Relaxed structures: Co9S8

Biaxial strain was applied to Co9S8 in the (110) plane. Positive strain is tensile. The atoms and the rest of the lattice relaxed, so that the only stress is the imposed one.

Co9S8 (Fm-3m), relaxed in r2SCAN (VASP):
{"group": "Fm-3m", "cell": {"a": 9.716}, "sites": [["Co", "4b", 0, 0, 0.5], ["Co", "32f", 0.1264, 0.1264, 0.1264], ["S", "8c", 0.25, 0.25, 0.25], ["S", "24e", 0, 0, 0.2612]]}

Co9S8 (Fm-3m), relaxed in PBEsol (VASP):
{"group": "Fm-3m", "cell": {"a": 9.643}, "sites": [["Co", "4b", 0, 0, 0.5], ["Co", "32f", 0.1264, 0.1264, 0.1264], ["S", "8c", 0.25, 0.25, 0.25], ["S", "24e", 0, 0, 0.2627]]}

Co9S8 (Fm-3m), -1.5% biaxial strain in the (110) plane, relaxed in r2SCAN (VASP):
{"group": "Immm", "cell": {"a": 6.767, "b": 6.954, "c": 9.57}, "sites": [["Co", "2c", 0, 0, 0.5], ["Co", "8l", 0, 0.2511, 0.1275], ["Co", "8m", 0.2464, 0.5, 0.3733], ["S", "4i", 0, 0, 0.2632], ["S", "4j", 0, 0.5, 0.2459], ["S", "8n", 0.237, 0.2401, 0.5]]}

Co9S8 (Fm-3m), -1.5% biaxial strain in the (110) plane, relaxed in PBEsol (VASP):
{"group": "Immm", "cell": {"a": 6.716, "b": 6.909, "c": 9.498}, "sites": [["Co", "2c", 0, 0, 0.5], ["Co", "8l", 0, 0.2506, 0.1275], ["Co", "8m", 0.2459, 0.5, 0.3731], ["S", "4i", 0, 0, 0.2645], ["S", "4j", 0, 0.5, 0.245], ["S", "8n", 0.2353, 0.2391, 0.5]]}

Co9S8 (Fm-3m), -0.75% biaxial strain in the (110) plane, relaxed in r2SCAN (VASP):
{"group": "Immm", "cell": {"a": 6.818, "b": 6.912, "c": 9.643}, "sites": [["Co", "2c", 0, 0, 0.5], ["Co", "8l", 0, 0.252, 0.127], ["Co", "8m", 0.2469, 0.5, 0.3734], ["S", "4i", 0, 0, 0.2623], ["S", "4j", 0, 0.5, 0.248], ["S", "8n", 0.2379, 0.2394, 0.5]]}

Co9S8 (Fm-3m), -0.75% biaxial strain in the (110) plane, relaxed in PBEsol (VASP):
{"group": "Immm", "cell": {"a": 6.768, "b": 6.864, "c": 9.571}, "sites": [["Co", "2c", 0, 0, 0.5], ["Co", "8l", 0, 0.2517, 0.1269], ["Co", "8m", 0.2466, 0.5, 0.3733], ["S", "4i", 0, 0, 0.2636], ["S", "4j", 0, 0.5, 0.2476], ["S", "8n", 0.2364, 0.2382, 0.5]]}

Co9S8 (Fm-3m), +0.75% biaxial strain in the (110) plane, relaxed in r2SCAN (VASP):
{"group": "Immm", "cell": {"a": 6.83, "b": 6.921, "c": 9.788}, "sites": [["Co", "2c", 0, 0, 0.5], ["Co", "8l", 0, 0.2526, 0.1262], ["Co", "8m", 0.2463, 0.5, 0.3742], ["S", "4i", 0, 0, 0.2601], ["S", "4j", 0, 0.5, 0.2482], ["S", "8n", 0.2381, 0.2395, 0.5]]}

Co9S8 (Fm-3m), +0.75% biaxial strain in the (110) plane, relaxed in PBEsol (VASP):
{"group": "Immm", "cell": {"a": 6.775, "b": 6.87, "c": 9.715}, "sites": [["Co", "2c", 0, 0, 0.5], ["Co", "8l", 0, 0.2523, 0.1261], ["Co", "8m", 0.246, 0.5, 0.3741], ["S", "4i", 0, 0, 0.2616], ["S", "4j", 0, 0.5, 0.2477], ["S", "8n", 0.2365, 0.2383, 0.5]]}

Co9S8 (Fm-3m), +1.5% biaxial strain in the (110) plane, relaxed in r2SCAN (VASP):
{"group": "Immm", "cell": {"a": 6.791, "b": 6.973, "c": 9.861}, "sites": [["Co", "2c", 0, 0, 0.5], ["Co", "8l", 0, 0.2523, 0.126], ["Co", "8m", 0.2454, 0.5, 0.3748], ["S", "4i", 0, 0, 0.2588], ["S", "4j", 0, 0.5, 0.2464], ["S", "8n", 0.2375, 0.2402, 0.5]]}

Co9S8 (Fm-3m), +1.5% biaxial strain in the (110) plane, relaxed in PBEsol (VASP):
{"group": "Immm", "cell": {"a": 6.732, "b": 6.921, "c": 9.788}, "sites": [["Co", "2c", 0, 0, 0.5], ["Co", "8l", 0, 0.2519, 0.1259], ["Co", "8m", 0.2448, 0.5, 0.3746], ["S", "4i", 0, 0, 0.2604], ["S", "4j", 0, 0.5, 0.2455], ["S", "8n", 0.2357, 0.2391, 0.5]]}

Co9S8 (Fm-3m), +1.5% biaxial strain in the (110) plane, other dimensions held, relaxed in r2SCAN (VASP):
{"group": "Immm", "cell": {"a": 6.87, "b": 6.973, "c": 9.861}, "sites": [["Co", "2c", 0, 0, 0.5], ["Co", "8l", 0, 0.2524, 0.1261], ["Co", "8m", 0.2464, 0.5, 0.3744], ["S", "4i", 0, 0, 0.2589], ["S", "4j", 0, 0.5, 0.248], ["S", "8n", 0.239, 0.2405, 0.5]]}

Co9S8 (Fm-3m), +1.5% biaxial strain in the (110) plane, other dimensions held, relaxed in PBEsol (VASP):
{"group": "Immm", "cell": {"a": 6.819, "b": 6.921, "c": 9.788}, "sites": [["Co", "2c", 0, 0, 0.5], ["Co", "8l", 0, 0.2522, 0.126], ["Co", "8m", 0.2462, 0.5, 0.3743], ["S", "4i", 0, 0, 0.2604], ["S", "4j", 0, 0.5, 0.2477], ["S", "8n", 0.2374, 0.2392, 0.5]]}
